Relaxed structures: NbRhCoGa

Films of NbRhCoGa with (110) faces were cut to different thicknesses. Each has the bulk's composition, and bare surfaces. The in-plane lattice was held at the bulk's, and all atoms relaxed.

The (110) surface of NbRhCoGa (F-43m), 4.3 Å film, spin-polarized, relaxed in PBEsol:
8
Lattice="6.0533 0 0 0 4.2803 0 0 0 15.1401" pbc="T T F"
Ga 5.998 2.14 6.387
Rh 1.458 0 6.531
Nb 3.057 2.14 6.608
Co 4.62 0 6.727
Co 1.593 2.14 8.413
Nb 0.03 0 8.532
Rh 4.485 2.14 8.609
Ga 2.972 0 8.753

The (110) surface of NbRhCoGa (F-43m), 6.4 Å film, spin-polarized, relaxed in PBEsol:
12
Lattice="6.0533 0 0 0 4.2803 0 0 0 17.2802" pbc="T T F"
Ga 6.012 2.14 6.418
Nb 3.029 2.14 6.501
Rh 1.495 0 6.599
Co 4.56 0 6.727
Nb 0.01 0 8.64
Ga 3 0 8.64
Co 1.686 2.14 8.64
Rh 4.458 2.14 8.64
Co 4.56 0 10.553
Rh 1.495 0 10.681
Nb 3.029 2.14 10.779
Ga 6.012 2.14 10.862

The (110) surface of NbRhCoGa (F-43m), 8.6 Å film, spin-polarized, relaxed in PBEsol:
16
Lattice="6.0533 0 0 0 4.2803 0 0 0 19.4203" pbc="T T F"
Ga 6.014 2.14 6.406
Nb 3.027 2.14 6.533
Rh 1.512 0 6.61
Co 4.543 0 6.761
Nb 0.014 0 8.601
Co 1.581 2.14 8.618
Rh 4.507 2.14 8.644
Ga 3.015 0 8.676
Ga 6.041 2.14 10.744
Rh 1.481 0 10.777
Co 4.608 0 10.802
Nb 3.04 2.14 10.819
Co 1.516 2.14 12.66
Rh 4.539 2.14 12.81
Nb 0.001 0 12.887
Ga 2.988 0 13.014

The (110) surface of NbRhCoGa (F-43m), 10.7 Å film, spin-polarized, relaxed in PBEsol:
20
Lattice="6.0533 0 0 0 4.2803 0 0 0 21.5605" pbc="T T F"
Ga 6.016 2.14 6.407
Nb 3.034 2.14 6.515
Rh 1.514 0 6.614
Co 4.543 0 6.755
Nb 0.007 0 8.609
Co 1.567 2.14 8.622
Rh 4.507 2.14 8.644
Ga 3.014 0 8.667
Rh 1.521 0 10.78
Co 4.548 0 10.78
Nb 3.035 2.14 10.78
Ga 6.052 2.14 10.78
Ga 3.014 0 12.893
Co 1.567 2.14 12.939
Rh 4.507 2.14 12.916
Nb 0.007 0 12.952
Co 4.543 0 14.805
Rh 1.514 0 14.946
Nb 3.034 2.14 15.045
Ga 6.016 2.14 15.154
